Tetragonal Na2CdSnS4 from first principles

This crystal was derived from Na2CdSnTe4 (I-42m; itself made from NaInTe2 by substitution) by replacing Te by S.

How was it computed?
The geometry is from PBEsol (GPAW, 550 eV cutoff) under symmetry constraints. Single-point runs followed with the hybrid HSE06@PBE (GPAW). Values from the machine-learned potential MACE-MPA-0 follow a separate relaxation.

Computing times, on virtual CPUs of a shared server
Method | k-points | One run
PBEsol (GPAW) | 5×5×5 | 2.4 min on 2 CPUs
r2SCAN (VASP) | 5×5×5 | not given
HSE06@PBE (GPAW) | 3×3×3 | 1.8 min on 2 CPUs
MACE-MPA-0 | n/a | under 1 s on 1 CPU
One run is the wall time to compute the 8-atom cell from scratch, at fixed geometry with those k-points, plus any analysis of its bands, orbitals and charges, which differs between methods.

The HSE06@PBE k-mesh misses a band edge, which was reached by a step of 0.09 eV along the PBEsol bands. The formation energy's elemental references include the S8 molecule.

Where are the atoms?
The crystal is tetragonal (I-42m). Its primitive cell in JSON:
{"lattice_angstrom": [[-3.6352, 3.6352, 3.2853], [3.6352, -3.6352, 3.2853], [3.6352, 3.6352, -3.2853]], "species": ["Na", "Na", "Cd", "Sn", "S", "S", "S", "S"], "fractional": [[0.5, 0.0, 0.5], [0.0, 0.5, 0.5], [0.5, 0.5, 0.0], [0.0, 0.0, 0.0], [0.9508, 0.9508, 0.3643], [0.0492, 0.4135, 0.0], [0.4135, 0.0492, 0.0], [0.5865, 0.5865, 0.6357]]}

What does the calculation predict?
Property | PBEsol | HSE06@PBE | MACE-MPA-0
Band gap (eV) | 1.86 | 2.93 | n/a
Formation energy (eV/atom) | −0.778 | n/a | −0.740
Volume per atom (Å³) | 21.71 | n/a | 23.28
Harmonic-mean electron mass (m_e) | 0.246 | n/a | n/a

In PBEsol the gap is indirect; the valence edge is mainly S p; the conduction edge is mainly S s and S p.

What is known of its stability?
At 0 K, MACE-MPA-0 finds a vibration that is very soft or unstable.